Relaxed structures: GeSi3O8

Biaxial strain was applied to GeSi3O8 in the (001) plane. Positive strain is tensile. Indices refer to the conventional cell of the ordered crystal (Cmmm). On the tetragonal axes of the simpler crystal in which Si and Ge aren't told apart, (001) is of the type {001}. The atoms and the rest of the lattice relaxed, so that the only stress is the imposed one.

GeSi3O8 (Cmmm), relaxed in PBEsol (VASP):
{"group": "Cmmm", "cell": {"a": 5.987, "b": 6.033, "c": 5.474}, "sites": [["Ge", "2a", 0, 0, 0], ["O", "4i", 0, 0.3143, 0], ["O", "4j", 0, 0.3059, 0.5], ["O", "8o", 0.1984, 0, 0.2614], ["Si", "2d", 0, 0, 0.5], ["Si", "4l", 0, 0.5, 0.2541]]}

GeSi3O8 (Cmmm), relaxed in TPSS (VASP):
{"group": "Cmmm", "cell": {"a": 6.007, "b": 6.061, "c": 5.504}, "sites": [["Ge", "2a", 0, 0, 0], ["O", "4i", 0, 0.3156, 0], ["O", "4j", 0, 0.3061, 0.5], ["O", "8o", 0.199, 0, 0.2634], ["Si", "2d", 0, 0, 0.5], ["Si", "4l", 0, 0.5, 0.2548]]}

GeSi3O8 (Cmmm), relaxed in LDA (SIESTA):
{"group": "Cmmm", "cell": {"a": 5.928, "b": 5.977, "c": 5.478}, "sites": [["Ge", "2a", 0, 0, 0], ["O", "4i", 0, 0.3147, 0], ["O", "4j", 0, 0.3053, 0.5], ["O", "8o", 0.1992, 0, 0.2628], ["Si", "2d", 0, 0, 0.5], ["Si", "4l", 0, 0.5, 0.2548]]}

GeSi3O8 (Cmmm), -1.6% biaxial strain in the (001) plane, relaxed in PBEsol (VASP):
{"group": "Cmmm", "cell": {"a": 5.89, "b": 5.937, "c": 5.525}, "sites": [["Ge", "2a", 0, 0, 0], ["O", "4i", 0, 0.3133, 0], ["O", "4j", 0, 0.3043, 0.5], ["O", "8o", 0.1995, 0, 0.2614], ["Si", "2d", 0, 0, 0.5], ["Si", "4l", 0, 0.5, 0.2544]]}

GeSi3O8 (Cmmm), -1.6% biaxial strain in the (001) plane, relaxed in TPSS (VASP):
{"group": "Cmmm", "cell": {"a": 5.911, "b": 5.965, "c": 5.554}, "sites": [["Ge", "2a", 0, 0, 0], ["O", "4i", 0, 0.3147, 0], ["O", "4j", 0, 0.3044, 0.5], ["O", "8o", 0.2001, 0, 0.2633], ["Si", "2d", 0, 0, 0.5], ["Si", "4l", 0, 0.5, 0.2551]]}

GeSi3O8 (Cmmm), -1.6% biaxial strain in the (001) plane, relaxed in LDA (SIESTA):
{"group": "Cmmm", "cell": {"a": 5.832, "b": 5.881, "c": 5.529}, "sites": [["Ge", "2a", 0, 0, 0], ["O", "4i", 0, 0.3138, 0], ["O", "4j", 0, 0.3038, 0.5], ["O", "8o", 0.2002, 0, 0.2626], ["Si", "2d", 0, 0, 0.5], ["Si", "4l", 0, 0.5, 0.2551]]}

GeSi3O8 (Cmmm), -0.8% biaxial strain in the (001) plane, relaxed in PBEsol (VASP):
{"group": "Cmmm", "cell": {"a": 5.938, "b": 5.985, "c": 5.499}, "sites": [["Ge", "2a", 0, 0, 0], ["O", "4i", 0, 0.3137, 0], ["O", "4j", 0, 0.3051, 0.5], ["O", "8o", 0.199, 0, 0.2614], ["Si", "2d", 0, 0, 0.5], ["Si", "4l", 0, 0.5, 0.2543]]}

GeSi3O8 (Cmmm), -0.8% biaxial strain in the (001) plane, relaxed in TPSS (VASP):
{"group": "Cmmm", "cell": {"a": 5.959, "b": 6.013, "c": 5.528}, "sites": [["Ge", "2a", 0, 0, 0], ["O", "4i", 0, 0.3151, 0], ["O", "4j", 0, 0.3051, 0.5], ["O", "8o", 0.1996, 0, 0.2634], ["Si", "2d", 0, 0, 0.5], ["Si", "4l", 0, 0.5, 0.2549]]}

GeSi3O8 (Cmmm), -0.8% biaxial strain in the (001) plane, relaxed in LDA (SIESTA):
{"group": "Cmmm", "cell": {"a": 5.879, "b": 5.929, "c": 5.503}, "sites": [["Ge", "2a", 0, 0, 0], ["O", "4i", 0, 0.3142, 0], ["O", "4j", 0, 0.3045, 0.5], ["O", "8o", 0.1998, 0, 0.2627], ["Si", "2d", 0, 0, 0.5], ["Si", "4l", 0, 0.5, 0.2549]]}

GeSi3O8 (Cmmm), +0.8% biaxial strain in the (001) plane, relaxed in PBEsol (VASP):
{"group": "Cmmm", "cell": {"a": 6.034, "b": 6.082, "c": 5.451}, "sites": [["Ge", "2a", 0, 0, 0], ["O", "4i", 0, 0.3149, 0], ["O", "4j", 0, 0.3069, 0.5], ["O", "8o", 0.1976, 0, 0.2615], ["Si", "2d", 0, 0, 0.5], ["Si", "4l", 0, 0.5, 0.254]]}

GeSi3O8 (Cmmm), +0.8% biaxial strain in the (001) plane, relaxed in TPSS (VASP):
{"group": "Cmmm", "cell": {"a": 6.055, "b": 6.11, "c": 5.48}, "sites": [["Ge", "2a", 0, 0, 0], ["O", "4i", 0, 0.3162, 0], ["O", "4j", 0, 0.3071, 0.5], ["O", "8o", 0.1983, 0, 0.2635], ["Si", "2d", 0, 0, 0.5], ["Si", "4l", 0, 0.5, 0.2546]]}

GeSi3O8 (Cmmm), +0.8% biaxial strain in the (001) plane, relaxed in LDA (SIESTA):
{"group": "Cmmm", "cell": {"a": 5.974, "b": 6.024, "c": 5.456}, "sites": [["Ge", "2a", 0, 0, 0], ["O", "4i", 0, 0.3152, 0], ["O", "4j", 0, 0.3061, 0.5], ["O", "8o", 0.1986, 0, 0.2628], ["Si", "2d", 0, 0, 0.5], ["Si", "4l", 0, 0.5, 0.2546]]}

GeSi3O8 (Cmmm), +1.6% biaxial strain in the (001) plane, relaxed in PBEsol (VASP):
{"group": "Cmmm", "cell": {"a": 6.082, "b": 6.13, "c": 5.429}, "sites": [["Ge", "2a", 0, 0, 0], ["O", "4i", 0, 0.3156, 0], ["O", "4j", 0, 0.308, 0.5], ["O", "8o", 0.1968, 0, 0.2615], ["Si", "2d", 0, 0, 0.5], ["Si", "4l", 0, 0.5, 0.2538]]}

GeSi3O8 (Cmmm), +1.6% biaxial strain in the (001) plane, relaxed in TPSS (VASP):
{"group": "Cmmm", "cell": {"a": 6.104, "b": 6.159, "c": 5.458}, "sites": [["Ge", "2a", 0, 0, 0], ["O", "4i", 0, 0.3168, 0], ["O", "4j", 0, 0.3082, 0.5], ["O", "8o", 0.1974, 0, 0.2635], ["Si", "2d", 0, 0, 0.5], ["Si", "4l", 0, 0.5, 0.2544]]}

GeSi3O8 (Cmmm), +1.6% biaxial strain in the (001) plane, relaxed in LDA (SIESTA):
{"group": "Cmmm", "cell": {"a": 6.022, "b": 6.072, "c": 5.434}, "sites": [["Ge", "2a", 0, 0, 0], ["O", "4i", 0, 0.3158, 0], ["O", "4j", 0, 0.3071, 0.5], ["O", "8o", 0.1979, 0, 0.2629], ["Si", "2d", 0, 0, 0.5], ["Si", "4l", 0, 0.5, 0.2544]]}

GeSi3O8 (Cmmm), +1.6% biaxial strain in the (001) plane, other dimensions held, relaxed in PBEsol (VASP):
{"group": "Cmmm", "cell": {"a": 6.082, "b": 6.13, "c": 5.475}, "sites": [["Ge", "2a", 0, 0, 0], ["O", "4i", 0, 0.3157, 0], ["O", "4j", 0, 0.308, 0.5], ["O", "8o", 0.1967, 0, 0.2616], ["Si", "2d", 0, 0, 0.5], ["Si", "4l", 0, 0.5, 0.2539]]}

GeSi3O8 (Cmmm), +1.6% biaxial strain in the (001) plane, other dimensions held, relaxed in TPSS (VASP):
{"group": "Cmmm", "cell": {"a": 6.104, "b": 6.159, "c": 5.504}, "sites": [["Ge", "2a", 0, 0, 0], ["O", "4i", 0, 0.3169, 0], ["O", "4j", 0, 0.3082, 0.5], ["O", "8o", 0.1973, 0, 0.2635], ["Si", "2d", 0, 0, 0.5], ["Si", "4l", 0, 0.5, 0.2546]]}

GeSi3O8 (Cmmm), +1.6% biaxial strain in the (001) plane, other dimensions held, relaxed in LDA (SIESTA):
{"group": "Cmmm", "cell": {"a": 6.022, "b": 6.072, "c": 5.477}, "sites": [["Ge", "2a", 0, 0, 0], ["O", "4i", 0, 0.3159, 0], ["O", "4j", 0, 0.3071, 0.5], ["O", "8o", 0.1979, 0, 0.2629], ["Si", "2d", 0, 0, 0.5], ["Si", "4l", 0, 0.5, 0.2546]]}
